Relaxed structures: Cd2Zn6S5Se3

In Cd2Zn6S5Se3, every Cd atom was replaced by Mg or Hg. Each began in the structure of Cd2Zn6S5Se3, and the atoms and the lattice relaxed within its symmetry.

Cd2Zn6S5Se3 (P3m1), relaxed in r2SCAN:
{"group": "P3m1", "cell": {"a": 3.95, "c": 26.164}, "sites": [["Cd", "1a", 0, 0, 0.4888], ["Cd", "1c", "2/3", "1/3", 0.6355], ["S", "1a", 0, 0, 0.0912], ["S", "1b", "1/3", "2/3", 0.45], ["S", "1b", "1/3", "2/3", 0.8583], ["S", "1c", "2/3", "1/3", 0.3341], ["S", "1c", "2/3", "1/3", 0.9747], ["Se", "1a", 0, 0, 0.5891], ["Se", "1b", "1/3", "2/3", 0.2118], ["Se", "1c", "2/3", "1/3", 0.7358], ["Zn", "1a", 0, 0, 0.002], ["Zn", "1b", "1/3", "2/3", 0.1182], ["Zn", "1b", "1/3", "2/3", 0.3612], ["Zn", "1b", "1/3", "2/3", 0.7692], ["Zn", "1c", "2/3", "1/3", 0.245], ["Zn", "1c", "2/3", "1/3", 0.8856]]}

Mg2Zn6S5Se3 (P3m1), relaxed in r2SCAN:
{"group": "P3m1", "cell": {"a": 3.923, "c": 25.815}, "sites": [["Mg", "1a", 0, 0, 0.4901], ["Mg", "1c", "2/3", "1/3", 0.6299], ["S", "1a", 0, 0, 0.0915], ["S", "1b", "1/3", "2/3", 0.4572], ["S", "1b", "1/3", "2/3", 0.8546], ["S", "1c", "2/3", "1/3", 0.3386], ["S", "1c", "2/3", "1/3", 0.973], ["Se", "1a", 0, 0, 0.5895], ["Se", "1b", "1/3", "2/3", 0.2142], ["Se", "1c", "2/3", "1/3", 0.7296], ["Zn", "1a", 0, 0, 0.001], ["Zn", "1b", "1/3", "2/3", 0.1192], ["Zn", "1b", "1/3", "2/3", 0.3667], ["Zn", "1b", "1/3", "2/3", 0.7644], ["Zn", "1c", "2/3", "1/3", 0.2483], ["Zn", "1c", "2/3", "1/3", 0.8825]]}

Mg2Zn6S5Se3 (P3m1), relaxed in PBEsol:
{"group": "P3m1", "cell": {"a": 3.9, "c": 25.728}, "sites": [["Mg", "1a", 0, 0, 0.4896], ["Mg", "1c", "2/3", "1/3", 0.6307], ["S", "1a", 0, 0, 0.0914], ["S", "1b", "1/3", "2/3", 0.456], ["S", "1b", "1/3", "2/3", 0.8554], ["S", "1c", "2/3", "1/3", 0.338], ["S", "1c", "2/3", "1/3", 0.9734], ["Se", "1a", 0, 0, 0.5892], ["Se", "1b", "1/3", "2/3", 0.2137], ["Se", "1c", "2/3", "1/3", 0.7306], ["Zn", "1a", 0, 0, 0.0011], ["Zn", "1b", "1/3", "2/3", 0.119], ["Zn", "1b", "1/3", "2/3", 0.3658], ["Zn", "1b", "1/3", "2/3", 0.7654], ["Zn", "1c", "2/3", "1/3", 0.2479], ["Zn", "1c", "2/3", "1/3", 0.8831]]}

Hg2Zn6S5Se3 (P3m1), relaxed in PBEsol:
{"group": "P3m1", "cell": {"a": 3.929, "c": 26.077}, "sites": [["Hg", "1a", 0, 0, 0.4891], ["Hg", "1c", "2/3", "1/3", 0.6376], ["S", "1a", 0, 0, 0.091], ["S", "1b", "1/3", "2/3", 0.4484], ["S", "1b", "1/3", "2/3", 0.859], ["S", "1c", "2/3", "1/3", 0.3332], ["S", "1c", "2/3", "1/3", 0.975], ["Se", "1a", 0, 0, 0.5887], ["Se", "1b", "1/3", "2/3", 0.2111], ["Se", "1c", "2/3", "1/3", 0.737], ["Zn", "1a", 0, 0, 0.002], ["Zn", "1b", "1/3", "2/3", 0.1178], ["Zn", "1b", "1/3", "2/3", 0.36], ["Zn", "1b", "1/3", "2/3", 0.7701], ["Zn", "1c", "2/3", "1/3", 0.2444], ["Zn", "1c", "2/3", "1/3", 0.8861]]}

Mg2Zn6S5Se3 (P3m1), held on the lattice of Cd2Zn6S5Se3, relaxed in r2SCAN:
{"group": "P3m1", "cell": {"a": 3.95, "c": 26.164}, "sites": [["Mg", "1a", 0, 0, 0.49], ["Mg", "1c", "2/3", "1/3", 0.63], ["S", "1a", 0, 0, 0.0913], ["S", "1b", "1/3", "2/3", 0.4569], ["S", "1b", "1/3", "2/3", 0.8545], ["S", "1c", "2/3", "1/3", 0.3384], ["S", "1c", "2/3", "1/3", 0.9729], ["Se", "1a", 0, 0, 0.5894], ["Se", "1b", "1/3", "2/3", 0.2142], ["Se", "1c", "2/3", "1/3", 0.7297], ["Zn", "1a", 0, 0, 0.0012], ["Zn", "1b", "1/3", "2/3", 0.1195], ["Zn", "1b", "1/3", "2/3", 0.3668], ["Zn", "1b", "1/3", "2/3", 0.7646], ["Zn", "1c", "2/3", "1/3", 0.2483], ["Zn", "1c", "2/3", "1/3", 0.8827]]}

Mg2Zn6S5Se3 (P3m1), held on the lattice of Cd2Zn6S5Se3, relaxed in PBEsol:
{"group": "P3m1", "cell": {"a": 3.924, "c": 25.98}, "sites": [["Mg", "1a", 0, 0, 0.4895], ["Mg", "1c", "2/3", "1/3", 0.6307], ["S", "1a", 0, 0, 0.0914], ["S", "1b", "1/3", "2/3", 0.4558], ["S", "1b", "1/3", "2/3", 0.8553], ["S", "1c", "2/3", "1/3", 0.3378], ["S", "1c", "2/3", "1/3", 0.9733], ["Se", "1a", 0, 0, 0.5892], ["Se", "1b", "1/3", "2/3", 0.2137], ["Se", "1c", "2/3", "1/3", 0.7307], ["Zn", "1a", 0, 0, 0.0013], ["Zn", "1b", "1/3", "2/3", 0.1192], ["Zn", "1b", "1/3", "2/3", 0.3659], ["Zn", "1b", "1/3", "2/3", 0.7655], ["Zn", "1c", "2/3", "1/3", 0.2479], ["Zn", "1c", "2/3", "1/3", 0.8832]]}
